Relaxed structures: PbB2GeO6

In PbB2GeO6, one Pb atom in 4 was replaced by In or Bi. All runs used one cell of 40 atoms, in which the atoms and the lattice relaxed.

In substituting for Pb in PbB2GeO6 (R-3), 1 in 4, spin-polarized, relaxed in PBE (VASP):
{"group": "R-3", "cell": {"a": 9.677, "c": 16.689}, "sites": [["B", "6c", 0, 0, 0.228], ["B", "18f", 0.0014, 0.4997, 0.7705], ["Ge", "3b", 0, 0, 0.5], ["Ge", "9d", 0, 0.5, 0.5], ["In", "3a", 0, 0, 0], ["O", "18f", 0.0102, 0.3046, 0.1017], ["O", "18f", 0.0111, 0.8051, 0.0968], ["O", "18f", 0.0311, 0.8753, 0.767], ["O", "18f", 0.0429, 0.1786, 0.5671], ["Pb", "9e", 0, 0.5, 0]]}

Bi substituting for Pb in PbB2GeO6 (R-3), 1 in 4, spin-polarized, relaxed in PBE (VASP):
{"group": "R-3", "cell": {"a": 9.657, "c": 17.067}, "sites": [["B", "6c", 0, 0, 0.2287], ["B", "18f", 0.0004, 0.4992, 0.7724], ["Bi", "3a", 0, 0, 0], ["Ge", "3b", 0, 0, 0.5], ["Ge", "9d", 0, 0.5, 0.5], ["O", "18f", 0.0106, 0.3054, 0.102], ["O", "18f", 0.0118, 0.8072, 0.101], ["O", "18f", 0.03, 0.8739, 0.7667], ["O", "18f", 0.0409, 0.1783, 0.5658], ["Pb", "9e", 0, 0.5, 0]]}
